Relaxed structures: Si4Ge3Sn

One point defect at a time was put into Si4Ge3Sn: Si vacancy (next to 2 Ge and 2 Si); Ge vacancy (next to 1 Ge, 2 Si and 1 Sn); Sn vacancy. The perfect cell has 32 atoms. Its lattice was held, and the atoms relaxed.

A neutral Si vacancy (next to 2 Ge and 2 Si) in Si4Ge3Sn (Cmm2), 32-atom cell, relaxed in r2SCAN:
{"group": "C2", "cell": {"a": 15.982, "b": 11.336, "c": 11.322, "beta": 134.89}, "sites": [["Ge", "4c", 0.0003, 0.7517, 0.7589], ["Ge", "4c", 0.0004, 0.2538, 0.7603], ["Ge", "4c", 0.0908, 0.5885, 0.7335], ["Ge", "4c", 0.1179, 0.1234, 0.7466], ["Ge", "4c", 0.1266, 0.1136, 0.255], ["Ge", "4c", 0.1312, 0.6289, 0.2495], ["Si", "2a", 0, 0.4976, 0], ["Si", "2a", 0, 0.9973, 0], ["Si", "2b", 0, 0.9978, 0.5], ["Si", "4c", 0.0963, 0.408, 0.4493], ["Si", "4c", 0.1165, 0.8768, 0.4877], ["Si", "4c", 0.1261, 0.886, 0.9969], ["Si", "4c", 0.1309, 0.372, 0.0116], ["Si", "4c", 0.2482, 0.4971, 0.0067], ["Si", "4c", 0.2494, 0.4987, 0.4892], ["Sn", "4c", 0.2266, 0.73, 0.7297], ["Sn", "4c", 0.2268, 0.2764, 0.7241]]}

A neutral Si vacancy (next to 2 Ge and 2 Si) in Si4Ge3Sn (Cmm2), 32-atom cell, relaxed in PBEsol:
{"group": "C2", "cell": {"a": 15.937, "b": 11.318, "c": 11.298, "beta": 134.86}, "sites": [["Ge", "4c", 0.0001, 0.2546, 0.2399], ["Ge", "4c", 0.001, 0.7511, 0.7595], ["Ge", "4c", 0.0874, 0.5848, 0.7287], ["Ge", "4c", 0.1178, 0.1239, 0.7468], ["Ge", "4c", 0.1272, 0.1131, 0.2557], ["Ge", "4c", 0.1319, 0.6297, 0.2494], ["Si", "2a", 0, 0.4975, 0], ["Si", "2a", 0, 0.997, 0], ["Si", "2b", 0, 0.9979, 0.5], ["Si", "4c", 0.0934, 0.4113, 0.4475], ["Si", "4c", 0.1163, 0.8763, 0.4874], ["Si", "4c", 0.1267, 0.8862, 0.9973], ["Si", "4c", 0.1318, 0.3714, 0.0133], ["Si", "4c", 0.2475, 0.4975, 0.006], ["Si", "4c", 0.2488, 0.4983, 0.4882], ["Sn", "4c", 0.2245, 0.7282, 0.7282], ["Sn", "4c", 0.2247, 0.2787, 0.7216]]}

A neutral Ge vacancy (next to 1 Ge, 2 Si and 1 Sn) in Si4Ge3Sn (Cmm2), 32-atom cell, relaxed in r2SCAN:
31
Lattice="-7.9911 0 5.668 7.9911 0 5.668 0 8.0206 5.668" pbc="T T T"
Sn 0.059 0 0.061
Si 0.046 2.105 1.525
Si -1.85 1.976 2.943
Si 2.006 2.004 2.851
Ge -5.793 0 4.195
Ge 1.833 0 4.248
Ge 5.922 0 4.201
Sn -0.985 0 4.97
Ge 3.923 0 5.744
Sn -3.949 4.021 5.74
Ge 0.031 3.98 5.717
Sn 4.043 4 5.74
Ge -3.797 0 5.779
Si -0.054 1.914 7.009
Si -3.971 1.928 7.225
Si 0.046 5.915 7.193
Si 4.021 6.092 7.225
Si 4.083 1.894 7.259
Si -3.908 6.127 7.259
Si 1.991 1.942 8.422
Si -1.958 1.977 8.474
Si 2.006 6.016 8.519
Si -1.85 6.044 8.611
Ge -6.04 4.042 9.83
Ge -1.873 3.982 9.846
Ge 1.951 3.979 9.83
Ge 6.118 4.039 9.846
Ge 0.031 4.041 11.385
Si -0.054 6.106 12.677
Si -1.958 6.043 14.142
Si 1.991 6.078 14.09

A neutral Ge vacancy (next to 1 Ge, 2 Si and 1 Sn) in Si4Ge3Sn (Cmm2), 32-atom cell, relaxed in PBEsol:
31
Lattice="-7.9685 0 5.6589 7.9685 0 5.6589 0 8.0088 5.6589" pbc="T T T"
Sn 0.061 0 0.062
Si 0.042 2.103 1.528
Si 2.001 1.995 2.851
Si -1.847 1.952 2.95
Ge -5.769 0 4.186
Ge 5.9 0 4.193
Ge 1.808 0 4.261
Sn -0.989 0 4.956
Ge 3.904 0 5.737
Sn -3.935 4.016 5.734
Ge 0.03 3.965 5.719
Sn 4.033 3.993 5.734
Ge -3.771 0 5.757
Si -0.048 1.881 6.984
Si -3.96 1.922 7.213
Si 0.042 5.906 7.186
Si 4.009 6.086 7.213
Si 4.075 1.889 7.253
Si -3.894 6.12 7.253
Si 1.981 1.937 8.402
Si -1.944 1.973 8.454
Si 2.001 6.014 8.51
Si -1.847 6.057 8.609
Ge -6.028 4.039 9.808
Ge -1.865 3.979 9.821
Ge 1.94 3.97 9.808
Ge 6.104 4.03 9.821
Ge 0.03 4.044 11.378
Si -0.048 6.128 12.643
Si -1.944 6.036 14.113
Si 1.981 6.072 14.061

A neutral Sn vacancy in Si4Ge3Sn (Cmm2), 32-atom cell, relaxed in r2SCAN:
{"group": "Fmm2", "cell": {"a": 15.982, "b": 16.041, "c": 11.336}, "sites": [["Ge", "8c", 0, 0.2317, 0.4975], ["Ge", "8d", 0.0962, 0, 0.6339], ["Ge", "8d", 0.1387, 0, 0.1246], ["Ge", "8d", 0.2316, 0, 0.4968], ["Ge", "16e", 0.1194, 0.2474, 0.6341], ["Si", "8c", 0, 0.0993, 0.3651], ["Si", "8c", 0, 0.1387, 0.876], ["Si", "16e", 0.1221, 0.1242, 0.7571], ["Si", "16e", 0.1241, 0.122, 0.2482], ["Si", "16e", 0.2474, 0.1192, 0.3664], ["Sn", "4a", 0, 0, 0.9974], ["Sn", "8b", 0.25, 0.25, 0.4974]]}

A neutral Sn vacancy in Si4Ge3Sn (Cmm2), 32-atom cell, relaxed in PBEsol:
{"group": "Fmm2", "cell": {"a": 15.937, "b": 16.018, "c": 11.318}, "sites": [["Ge", "8c", 0, 0.2292, 0.4958], ["Ge", "8d", 0.0933, 0, 0.6305], ["Ge", "8d", 0.1396, 0, 0.124], ["Ge", "8d", 0.2302, 0, 0.497], ["Ge", "16e", 0.1186, 0.2474, 0.6353], ["Si", "8c", 0, 0.0933, 0.368], ["Si", "8c", 0, 0.1396, 0.8764], ["Si", "16e", 0.1219, 0.1232, 0.7567], ["Si", "16e", 0.1231, 0.1214, 0.2489], ["Si", "16e", 0.2472, 0.1189, 0.3662], ["Sn", "4a", 0, 0, 0.9971], ["Sn", "8b", 0.25, 0.25, 0.4973]]}
